Relaxed structures: VNbO4

One point defect at a time was put into VNbO4: O vacancy (next to 2 Nb and 1 V); Nb vacancy; V interstitial. The perfect cell has 24 atoms. Its lattice was held, and the atoms relaxed.

A neutral O vacancy (next to 2 Nb and 1 V) in VNbO4 (Pmma), 24-atom cell, spin-polarized, relaxed in r2SCAN:
{"group": "Fmm2", "cell": {"a": 7.942, "b": 12.402, "c": 17.191}, "sites": [["Nb", "8b", 0.25, 0.25, 0.3122], ["Nb", "8d", 0.2469, 0, 0.1855], ["O", "4a", 0, 0, 0.6645], ["O", "8b", 0.25, 0.25, 0.4233], ["O", "8c", 0, 0.1248, 0.4978], ["O", "8c", 0, 0.1276, 0.0072], ["O", "8c", 0, 0.2387, 0.834], ["O", "8d", 0.2467, 0, 0.0751], ["O", "16e", 0.2353, 0.1247, 0.2493], ["V", "4a", 0, 0, 0.0541], ["V", "4a", 0, 0, 0.5488], ["V", "8c", 0, 0.248, 0.95]]}

A neutral O vacancy (next to 2 Nb and 1 V) in VNbO4 (Pmma), 24-atom cell, spin-polarized, relaxed in PBEsol:
{"group": "Fmm2", "cell": {"a": 7.861, "b": 12.2, "c": 17.436}, "sites": [["Nb", "8b", 0.25, 0.25, 0.3122], ["Nb", "8d", 0.2415, 0, 0.1844], ["O", "4a", 0, 0, 0.6627], ["O", "8b", 0.25, 0.25, 0.4235], ["O", "8c", 0, 0.1237, 0.4979], ["O", "8c", 0, 0.1297, 0.0073], ["O", "8c", 0, 0.2367, 0.8367], ["O", "8d", 0.2474, 0, 0.0747], ["O", "16e", 0.233, 0.1254, 0.2483], ["V", "4a", 0, 0, 0.0549], ["V", "4a", 0, 0, 0.5513], ["V", "8c", 0, 0.2489, 0.9497]]}

A neutral Nb vacancy in VNbO4 (Pmma), 24-atom cell, spin-polarized, relaxed in r2SCAN:
{"group": "Fmm2", "cell": {"a": 7.942, "b": 12.402, "c": 17.191}, "sites": [["Nb", "4a", 0, 0, 0.9281], ["Nb", "8c", 0, 0.2488, 0.0618], ["O", "4a", 0, 0, 0.3031], ["O", "4a", 0, 0, 0.8176], ["O", "8b", 0.25, 0.25, 0.0933], ["O", "8c", 0, 0.1276, 0.9894], ["O", "8c", 0, 0.1324, 0.513], ["O", "8c", 0, 0.2494, 0.6801], ["O", "8d", 0.2439, 0, 0.9041], ["O", "16e", 0.2481, 0.1265, 0.254], ["V", "8b", 0.25, 0.25, 0.2041], ["V", "8d", 0.2251, 0, 0.3037]]}

A neutral Nb vacancy in VNbO4 (Pmma), 24-atom cell, spin-polarized, relaxed in PBEsol:
{"group": "Fmm2", "cell": {"a": 7.861, "b": 12.2, "c": 17.436}, "sites": [["Nb", "4a", 0, 0, 0.928], ["Nb", "8c", 0, 0.2491, 0.0618], ["O", "4a", 0, 0, 0.3034], ["O", "4a", 0, 0, 0.8179], ["O", "8b", 0.25, 0.25, 0.0934], ["O", "8c", 0, 0.129, 0.5147], ["O", "8c", 0, 0.1291, 0.989], ["O", "8c", 0, 0.2497, 0.1788], ["O", "8d", 0.2435, 0, 0.9038], ["O", "16e", 0.2485, 0.1287, 0.2545], ["V", "8b", 0.25, 0.25, 0.2026], ["V", "8d", 0.2274, 0, 0.3041]]}

A neutral V interstitial in VNbO4 (Pmma), 24-atom cell, spin-polarized, relaxed in r2SCAN:
25
Lattice="-3.9709 0 6.201 -3.9709 0 -6.201 3.9709 -8.5953 0" pbc="T T T"
O -3.705 -0.218 -4.563
O -1.985 -3.245 -4.329
O -1.985 -7.788 -3.1
Nb -0.059 -7.611 -3.1
O -0.25 -5.679 -3.1
V -1.985 -4.673 -3.1
V -1.985 -1.747 -3.1
O -1.985 -3.245 -1.872
O -3.705 -0.218 -1.638
O -5.956 -1.358 -0.262
V -5.956 -3.412 -0.076
O -3.971 -3.066 0
O 0 -3.066 0
Nb -3.971 -1.186 0
Nb 0 -1.186 0
V -1.985 -3.412 0.076
O -1.985 -1.358 0.262
O -1.985 -4.506 1.521
O -4.236 -0.218 1.638
Nb 0.059 -7.611 3.1
O -1.985 -7.173 3.1
O 0.25 -5.679 3.1
V -1.985 -5.285 3.1
O -4.236 -0.218 4.563
O -1.985 -4.506 4.68

A neutral V interstitial in VNbO4 (Pmma), 24-atom cell, spin-polarized, relaxed in PBEsol:
25
Lattice="-3.9305 0 6.1 -3.9305 0 -6.1 3.9305 -8.7178 0" pbc="T T T"
O -3.628 -0.268 -4.47
O -1.965 -3.424 -4.284
O -1.965 -7.896 -3.05
Nb -0.025 -7.757 -3.05
O -0.246 -5.779 -3.05
V -1.965 -4.844 -3.05
V -1.965 -1.911 -3.05
O -1.965 -3.424 -1.816
O -3.628 -0.268 -1.63
O -5.896 -1.333 -0.41
V -5.896 -3.242 -0.069
O -3.931 -3.22 0
O 0 -3.22 0
Nb -3.931 -1.287 0
Nb 0 -1.287 0
V -1.965 -3.242 0.069
O -1.965 -1.333 0.41
O -1.965 -4.358 1.523
O -4.233 -0.268 1.63
Nb 0.025 -7.757 3.05
O -1.965 -7.148 3.05
O 0.246 -5.779 3.05
V -1.965 -5.248 3.05
O -4.233 -0.268 4.47
O -1.965 -4.358 4.577
